Relaxed structures: ZnCl2

Sheets with different numbers of (001) layers were taken from layered ZnCl2, stacked as in the bulk. Each sheet stands free in vacuum, and its atoms and in-plane lattice relaxed.

ZnCl2 (P42/nmc), relaxed in PBE+D3(BJ) (GPAW):
{"group": "P4_2/nmc", "origin": 2, "cell": {"a": 3.672, "c": 10.611}, "sites": [["Cl", "4d", 0.25, 0.25, 0.1215], ["Zn", "2b", 0.25, 0.75, 0.75]]}

A sheet of ZnCl2 (P42/nmc), 1 layer, relaxed in PBE+D3(BJ) (GPAW):
3
Lattice="3.6353 0 0 0 3.6353 0 0 0 15.7269" pbc="T T F"
Cl 0 1.818 6.47
Zn 0 0 7.863
Cl 1.818 0 9.257

A sheet of ZnCl2 (P42/nmc), 2 layers, relaxed in PBE+D3(BJ) (GPAW):
6
Lattice="3.6522 0 0 0 3.6374 0 0 0 21.0335" pbc="T T F"
Cl 0 1.819 6.4
Zn 0 0 7.792
Cl 1.826 0 9.17
Cl 0 1.819 11.863
Zn 1.826 1.819 13.241
Cl 1.826 0 14.633

A sheet of ZnCl2 (P42/nmc), 3 layers, relaxed in PBE+D3(BJ) (GPAW):
9
Lattice="3.6495 0 0 0 3.6495 0 0 0 26.34" pbc="T T F"
Cl 0 1.825 6.357
Zn 0 0 7.743
Cl 1.825 0 9.121
Cl 0 1.825 11.792
Zn 1.825 1.825 13.17
Cl 1.825 0 14.548
Cl 0 1.825 17.219
Zn 0 0 18.597
Cl 1.825 0 19.984

A sheet of ZnCl2 (P42/nmc), 5 layers, relaxed in PBE+D3(BJ) (GPAW):
15
Lattice="3.656 0 0 0 3.656 0 0 0 36.9531" pbc="T T F"
Cl 0 1.828 6.32
Zn 0 0 7.702
Cl 1.828 0 9.078
Cl 0 1.828 11.731
Zn 1.828 1.828 13.105
Cl 1.828 0 14.478
Cl 0 1.828 17.104
Zn 0 0 18.477
Cl 1.828 0 19.849
Cl 0 1.828 22.475
Zn 1.828 1.828 23.848
Cl 1.828 0 25.222
Cl 0 1.828 27.875
Zn 0 0 29.251
Cl 1.828 0 30.633
